Relaxed structures: VTe2

Shear strain was applied to VTe2 between [100] and [010]. The strain is the decrease of the right angle between them, in hundredths of a radian. Only the atoms relaxed in the strained cells.

VTe2 (C2/m), +1.8% shear strain between [100] and [010], relaxed in r2SCAN+D3(BJ) (VASP):
{"group": "P-1", "cell": {"a": 3.58, "b": 7.34, "c": 9.126, "alpha": 110.1, "beta": 90.37, "gamma": 103.08}, "sites": [["Te", "2i", 0.0172, 0.0161, 0.3035], ["Te", "2i", 0.2869, 0.5856, 0.3816], ["Te", "2i", 0.3625, 0.7106, 0.9827], ["V", "1a", 0, 0, 0], ["V", "2i", 0.36, 0.722, 0.7077]]}

VTe2 (C2/m), +1.8% shear strain between [100] and [010], relaxed in rev-vdW-DF2 (VASP):
{"group": "P-1", "cell": {"a": 3.57, "b": 7.338, "c": 9.121, "alpha": 110.08, "beta": 90.36, "gamma": 103.04}, "sites": [["Te", "2i", 0.016, 0.0136, 0.3051], ["Te", "2i", 0.288, 0.5878, 0.3813], ["Te", "2i", 0.3614, 0.7083, 0.9842], ["V", "1a", 0, 0, 0], ["V", "2i", 0.3604, 0.7229, 0.7084]]}

VTe2 (C2/m), +3.6% shear strain between [100] and [010], relaxed in r2SCAN+D3(BJ) (VASP):
{"group": "P-1", "cell": {"a": 3.58, "b": 7.31, "c": 9.126, "alpha": 110.1, "beta": 90.73, "gamma": 102.1}, "sites": [["Te", "2i", 0.0269, 0.0163, 0.3036], ["Te", "2i", 0.2813, 0.5858, 0.3816], ["Te", "2i", 0.3699, 0.7108, 0.9828], ["V", "1a", 0, 0, 0], ["V", "2i", 0.3583, 0.7217, 0.7076]]}

VTe2 (C2/m), +3.6% shear strain between [100] and [010], relaxed in rev-vdW-DF2 (VASP):
{"group": "P-1", "cell": {"a": 3.57, "b": 7.308, "c": 9.121, "alpha": 110.08, "beta": 90.73, "gamma": 102.07}, "sites": [["Te", "2i", 0.0255, 0.0137, 0.3052], ["Te", "2i", 0.2821, 0.5876, 0.3813], ["Te", "2i", 0.3687, 0.7085, 0.9842], ["V", "1a", 0, 0, 0], ["V", "2i", 0.3593, 0.7229, 0.7084]]}

VTe2 (C2/m), +5.4% shear strain between [100] and [010], relaxed in r2SCAN+D3(BJ) (VASP):
{"group": "P-1", "cell": {"a": 3.581, "b": 7.28, "c": 9.127, "alpha": 110.1, "beta": 91.09, "gamma": 101.12}, "sites": [["Te", "2i", 0.0367, 0.0165, 0.3036], ["Te", "2i", 0.2754, 0.5857, 0.3818], ["Te", "2i", 0.3774, 0.7111, 0.9829], ["V", "1a", 0, 0, 0], ["V", "2i", 0.3567, 0.7218, 0.7077]]}

VTe2 (C2/m), +5.4% shear strain between [100] and [010], relaxed in rev-vdW-DF2 (VASP):
{"group": "P-1", "cell": {"a": 3.571, "b": 7.278, "c": 9.122, "alpha": 110.08, "beta": 91.09, "gamma": 101.09}, "sites": [["Te", "2i", 0.0351, 0.0139, 0.3053], ["Te", "2i", 0.2761, 0.5874, 0.3815], ["Te", "2i", 0.3764, 0.7089, 0.9843], ["V", "1a", 0, 0, 0], ["V", "2i", 0.3581, 0.723, 0.7085]]}
